Relaxed structures: WMo2Te6

In WMo2Te6, one Mo atom in 8 (site 2 of 2) was replaced by Fe or Re. All runs used one cell of 36 atoms, in which the atoms and the lattice relaxed.

Fe substituting for Mo (site 2 of 2) in WMo2Te6 (P3m1), 1 in 8, spin-polarized, relaxed in rev-vdW-DF2 (VASP):
{"group": "P3m1", "cell": {"a": 7.09, "c": 21.078}, "sites": [["Fe", "1a", 0, 0, 0.6668], ["Mo", "1c", "2/3", "1/3", 0.3347], ["Mo", "3d", 0.0081, 0.504, 0.6673], ["Mo", "3d", 0.1667, 0.3333, 0.3347], ["Te", "1a", 0, 0, 0.2488], ["Te", "1a", 0, 0, 0.4205], ["Te", "1b", "1/3", "2/3", 0.5795], ["Te", "1b", "1/3", "2/3", 0.7551], ["Te", "1c", "2/3", "1/3", 0.0854], ["Te", "1c", "2/3", "1/3", 0.9124], ["Te", "3d", 0, 0.5, 0.2488], ["Te", "3d", 0.1666, 0.3331, 0.0854], ["Te", "3d", 0.1667, 0.3334, 0.913], ["Te", "3d", 0.3233, 0.1617, 0.7493], ["Te", "3d", 0.328, 0.164, 0.5836], ["Te", "3d", 0.5002, 0.0005, 0.4206], ["W", "1b", "1/3", "2/3", 0.9993], ["W", "3d", 0.3339, 0.1669, 0.9991]]}

Re substituting for Mo (site 2 of 2) in WMo2Te6 (P3m1), 1 in 8, relaxed in rev-vdW-DF2 (VASP) (doubtful):
{"group": "P3m1", "cell": {"a": 7.078, "c": 21.181}, "sites": [["Mo", "1c", "2/3", "1/3", 0.334], ["Mo", "3d", 0.0189, 0.5094, 0.6668], ["Mo", "3d", 0.1665, 0.333, 0.3343], ["Re", "1a", 0, 0, 0.6666], ["Te", "1a", 0, 0, 0.2485], ["Te", "1a", 0, 0, 0.42], ["Te", "1b", "1/3", "2/3", 0.5764], ["Te", "1b", "1/3", "2/3", 0.7569], ["Te", "1c", "2/3", "1/3", 0.0858], ["Te", "1c", "2/3", "1/3", 0.9137], ["Te", "3d", 0.0004, 0.5002, 0.2485], ["Te", "3d", 0.1666, 0.3332, 0.0858], ["Te", "3d", 0.1666, 0.3333, 0.9139], ["Te", "3d", 0.3327, 0.1663, 0.7502], ["Te", "3d", 0.3331, 0.1666, 0.583], ["Te", "3d", 0.5004, 0.0007, 0.4197], ["W", "1b", "1/3", "2/3", 0], ["W", "3d", 0.3333, 0.1667, 0.9999]]}
